Relaxed structures: H2MnO2

One point defect at a time was put into H2MnO2: H vacancy; O vacancy; H interstitial. The perfect cell has 30 atoms. Its lattice was held, and the atoms relaxed.

H2MnO2 (C2/m), spin-polarized, relaxed in rev-vdW-DF2 (VASP):
{"group": "C2/m", "cell": {"a": 5.722, "b": 3.317, "c": 4.626, "beta": 90.22}, "sites": [["H", "4i", 0.1665, 0.5, 0.4442], ["Mn", "2a", 0, 0, 0], ["O", "4i", 0.1664, 0.5, 0.2323]]}

A neutral H vacancy in H2MnO2 (C2/m), 30-atom cell, spin-polarized, relaxed in rev-vdW-DF2 (VASP):
29
Lattice="0 -5.7222 -0.0109 -4.9749 -2.8521 4.6204 -4.9749 2.8521 -4.6204" pbc="T T T"
Mn -4.975 -2.785 -4.611
O -4.975 -1.214 -3.684
H -6.647 -3.685 -2.637
H -3.303 -3.685 -2.637
H -6.175 -1.747 -2.004
H -3.774 -1.747 -2.004
H -4.975 0.876 -2
O -8.325 -4.794 -1.109
O -1.625 -4.794 -1.109
O -6.587 -1.907 -1.118
O -3.363 -1.907 -1.118
O -4.975 -4.774 -1.033
Mn -8.347 -2.915 0.026
Mn -1.603 -2.915 0.026
Mn -6.636 -0.031 -0.026
Mn -3.314 -0.031 -0.026
Mn -4.975 -2.866 0.052
O -8.344 -0.957 1.024
O -1.605 -0.957 1.024
O -6.694 -3.827 1.07
O -3.256 -3.827 1.07
O -4.975 -0.94 1.104
H -6.906 -4.011 2.013
H -3.043 -4.011 2.013
H -4.975 -6.607 2.07
H -6.568 -2.06 2.551
H -3.382 -2.06 2.551
H -4.975 -4.449 2.668
O -4.975 -4.533 3.647

A neutral O vacancy in H2MnO2 (C2/m), 30-atom cell, spin-polarized, relaxed in rev-vdW-DF2 (VASP):
29
Lattice="0 -5.7222 -0.0109 -4.9749 -2.8521 4.6204 -4.9749 2.8521 -4.6204" pbc="T T T"
Mn -4.975 -2.755 -4.587
H -4.975 -0.984 -3.658
H -6.558 -3.815 -2.584
H -3.392 -3.815 -2.584
H -6.402 -1.814 -1.981
H -3.548 -1.814 -1.981
H -4.975 0.711 -1.968
O -8.287 -4.756 -1.049
O -4.975 -4.81 -1.019
O -1.663 -4.756 -1.049
O -6.616 -1.91 -1.028
O -3.333 -1.91 -1.028
Mn -8.33 -2.874 -0.005
Mn -1.62 -2.874 -0.005
Mn -6.629 -5.742 0.053
Mn -3.321 -5.742 0.053
Mn -4.975 -2.871 0.057
O -6.683 -3.803 1.091
O -3.267 -3.803 1.091
O -8.338 -0.965 1.067
O -1.611 -0.965 1.067
O -4.975 -0.954 1.162
H -4.975 -6.649 2.13
H -6.742 -3.854 2.069
H -3.208 -3.854 2.069
H -4.975 -4.702 2.593
H -6.621 -1.905 2.602
H -3.329 -1.905 2.602
O -4.975 -4.715 3.574

A neutral H interstitial in H2MnO2 (C2/m), 30-atom cell, spin-polarized, relaxed in rev-vdW-DF2 (VASP):
31
Lattice="0 -5.7222 -0.0109 -4.9749 -2.8521 4.6204 -4.9749 2.8521 -4.6204" pbc="T T T"
Mn -4.806 -2.91 -4.415
O -5.035 -0.943 -3.59
H -6.535 -4.047 -2.559
H -5.248 -0.89 -2.631
H -3.276 -3.087 -2.514
H -2.391 1.211 -2.148
H -6.711 -2.201 -1.959
H -4.566 1.055 -1.961
H -3.448 -1.339 -1.859
O -1.841 0.763 -1.404
O -8.335 -4.793 -1.077
O -3.326 -1.953 -1.1
O -4.857 -4.793 -1.041
O -6.669 -1.998 -0.999
Mn -6.581 -0.037 -0.224
Mn -1.612 -2.705 -0.019
Mn -8.275 -2.946 0.059
Mn -4.953 -2.896 0.051
Mn -3.349 -5.706 0.275
O -3.178 -3.742 1.046
O -6.596 -3.913 1.091
O -4.978 -1.006 1.115
O -1.595 -0.868 1.137
O -8.168 -0.844 1.342
H -6.636 -4.464 1.906
H -5.32 -6.661 2.022
H -3.033 -3.59 2.006
H -3.612 -1.763 2.617
H -4.701 -4.607 2.67
H -6.386 -2.809 2.68
O -4.885 -4.687 3.631
